Computed properties of Na3Bi2SbTe6 (C2/m)

This crystal was modelled from InBiTe2 (R-3m) by replacing In by Na, then replacing 33.3% of the Bi by Sb in an ordered pattern.

Method
The geometry is from r2SCAN (our DFT code, 500 eV cutoff) under symmetry constraints. Single-point runs followed with the hybrid HSE06 (VASP). Values from PBEsol (our DFT code) follow a separate relaxation.

Computing times, on virtual CPUs of a shared AMD EPYC server
Method | k-points | One run
r2SCAN (our DFT code) | 4×4×3 | 65 s on 1 CPU
PBEsol (our DFT code) | 4×4×3 | 39 s on 1 CPU
r2SCAN+D3(BJ) (our DFT code) | 4×4×3 | 52 s on 1 CPU
TASK (VASP) | 4×4×3 | not given
HSE06 (VASP) | 2×2×2 | not given
PBE0 (our DFT code) | 2×2×2 | 65 s on 1 CPU
One run is the wall time to compute the 12-atom cell from scratch, at fixed geometry with those k-points, plus any analysis of its bands, orbitals and charges, which differs between methods.

Spin-orbit coupling is left out of the properties listed below, though the crystal holds Bi, Sb and Te.

Properties
Property | Method and value
Band gap (eV) | r2SCAN gives 1.17, HSE06 gives 1.36, PBEsol gives 0.85
Formation energy (eV/atom) | r2SCAN gives −0.610, PBEsol gives −0.497
Volume per atom (Å³) | r2SCAN gives 32.61, PBEsol gives 31.66
Mean static permittivity | r2SCAN gives 53.6
Bulk modulus (GPa) | PBEsol gives 30
Harmonic-mean electron mass (m_e) | r2SCAN gives 0.164, PBEsol gives 0.132

In r2SCAN the gap is indirect; the valence edge is mainly Te p; the conduction edge is mainly Bi p and Te s. PBE0 typically makes a semiconductor's gap 0.5 eV too wide. The hybrid PBE0 in our DFT code disagrees on the band gap, giving 1.91 eV.

Stability
At 0 K, r2SCAN finds no imaginary vibration at the zone centre.

Structure
The crystal is monoclinic (C2/m). Its primitive cell in POSCAR format:
Na3Bi2SbTe6
1.0
-6.6844 -3.8593 -0.0005
6.6849 -3.8601 0.0002
2.2285 1.2866 7.5832
Na Te Sb Bi
3 6 1 2
Direct
0.8315 0.663 0.5
0.1685 0.337 0.5
0.5 0 0.5
0.2488 0 0.7641
0.5939 0.6725 0.764
0.9213 0.3275 0.764
0.4061 0.3275 0.236
0.7512 0 0.2359
0.0787 0.6725 0.236
0 0 0
0.3337 0.6675 0
0.6663 0.3325 0